Crystal record: Nb2PtAu (P4/mmm)

This crystal was modelled from Nb2PtNi (P4/mmm) by replacing Ni by Au.

How was it computed?
We optimised the atoms and lattice with plane-wave r2SCAN in our DFT code, keeping the symmetry. For comparison we relaxed it with the hybrid HSE06 (our DFT code).

Computing times, on virtual CPUs of a shared Intel Xeon server
Method | k-points | One run
r2SCAN (our DFT code) | 9×9×9 | 50 s on 1 CPU
r2SCAN-L (VASP) | 9×9×9 | not given
rSCAN (GPAW) | 9×9×9 | not given
HSE06 (our DFT code) | 7×7×7 | 94 s on 2 CPUs
HSEsol+SOC (our DFT code) | 7×7×7 | 2.1 min on 8 CPUs
PBEsol+DMFT (w2dynamics) | 14×14×12 | not given
One run is the wall time to compute the 4-atom cell from scratch, at fixed geometry with those k-points, plus any analysis of its bands, orbitals and charges, which differs between methods. DMFT's k-points and times are for primitive cells, which can have fewer atoms, and one run covers its bands and all the iterations of its loop.

The plasma energy is the unscreened one, from the bands' slopes on the Fermi surface, which was sampled on a fine grid of its own, and not on the k-mesh. It is not the plasmon's energy, which is shifted by transitions between bands. Among metals that have been measured, Drude fits to optical data mostly come within 10% of such values for simple and noble metals. They are up to about 40% lower for transition metals and their compounds, and lower still for strongly correlated ones. The mean over directions is a root mean square. Spin-orbit coupling can matter with Au and Pt: in tests on metals with 5d elements, it lowered the plasma energy by 5% typically and 17% at most. The resistivity is only the part that phonons cause in a perfect, ordered crystal, by the Boltzmann equation with harmonic phonons and no thermal expansion. In tests, half of 74 compounds measured 1.1 to 2 times r2SCAN's value, or 1.2 to 2.1 times PBEsol's, in part from their defects. A quarter measured more, carbides often several times as much, and a few about a third less than was computed. Spin-orbit coupling is left out, and can matter with Au or Pt: in tests with Ta, W, Re, Ir and Pt, leaving it out put the resistivity 4 to 36% low. The mean over directions is the inverse of the mean conductivity, and is near a polycrystal's value. HSE06 tends to make a metal's bands too wide and its moments too large, so a GGA is often nearer to measurement.

Where are the atoms?
The crystal is tetragonal (P4/mmm). Its primitive cell in extended XYZ format, in Å:
4
Lattice="3.9969 0 0 0 3.9969 0 0 0 4.1827" pbc="T T T"
Au 0 0 0
Nb 0 1.998 2.091
Nb 1.998 0 2.091
Pt 1.998 1.998 0

What is known of its stability?
At 0 K, r2SCAN finds no imaginary vibration in a supercell of 108 atoms.

What does the calculation predict?
Formation energy (eV/atom): r2SCAN gives −0.401, HSE06 gives −0.408
Volume per atom (Å³): r2SCAN gives 16.71, HSE06 gives 16.55
Resistivity from phonons at 300 K (mean over directions), in μΩ cm: r2SCAN gives 14.5
Drude plasma energy (mean over directions), in eV: r2SCAN gives 6.00

It has no band gap in r2SCAN. It has none in HSE06 or HSEsol+SOC either. Dynamical mean-field theory (PBEsol+DMFT in w2dynamics; U = 3 eV and J = 0.48 eV on Nb d) describes the paramagnet at 600 K. Such results depend on U and J. The paramagnet is a Fermi liquid. It has a mass enhancement of 1.1 and no large unscreened d moment.